Crystal record: KBiF6 (P312)

This crystal was built from NaBiF6 (P312) by replacing Na by K. Relaxed with PBEsol (VASP) in place of PBEsol (our DFT code), this cell has proportions that differ by 3%, so its geometry is uncertain.

Structure relaxed by PBEsol in our DFT code. Relaxed separately: the hybrid HSE06 (our DFT code) and the machine-learned potential PET-MAD-S 1.6.

Computing times, on virtual CPUs of a shared Intel Xeon server
Method | k-points | One run
PBEsol (our DFT code) | 8×8×7 | 81 s on 1 CPU
r2SCAN (our DFT code) | 8×8×7 | 96 s on 1 CPU
MVS (VASP) | 8×8×7 | not given
HISS (our DFT code) | 8×8×7 | 1.9 min on 8 CPUs
HSE06 (our DFT code) | 8×8×7 | 1.9 min on 8 CPUs
PET-MAD-S 1.6 | n/a | under 1 s on 1 CPU
One run is the wall time to compute the 8-atom cell from scratch, at fixed geometry with those k-points, plus any analysis of its bands, orbitals and charges, which differs between methods.

Spin-orbit coupling is left out of the properties listed below, though the crystal holds Bi.

The crystal is trigonal (P312). Its primitive cell in POSCAR format:
KBiF6
1.0
5.8134 0 0
-2.9067 5.0345 0
0 0 5.6573
F K Bi
6 1 1
Direct
0.0551 0.383 0.2921
0.617 0.6721 0.2921
0.3279 0.9449 0.2921
0.617 0.9449 0.7079
0.3279 0.383 0.7079
0.0551 0.6721 0.7079
0 0 0
0.3333 0.6667 0.5

K has 6 F at 2.66 Å; Bi has 6 F at 2.01 Å.

At 0 K, PBEsol finds no imaginary vibration at the zone centre, though r2SCAN in our DFT code finds almost no stiffness against one strain.

Property | PBEsol | HSE06 | PET-MAD-S 1.6
Band gap (eV) | 3.40 | 5.84 | n/a
Formation energy (eV/atom) | −2.210 | −2.257 | −2.381
Volume per atom (Å³) | 20.70 | 21.14 | 19.86
Bulk modulus (GPa) | 9 | n/a | 12
Harmonic-mean electron mass (m_e) | 1.731 | 1.559 | n/a
Shear modulus (GPa) | 4 | n/a | 5

In PBEsol the gap is nearly direct; the valence edge is mainly F p; the conduction edge is mainly F p and Bi s. In VASP, PBEsol gives a volume per atom of 20.13 Å³.

A sample of this composition has been made, with a cell that fits P-4c2 (quoted by Mazej et al., 2007).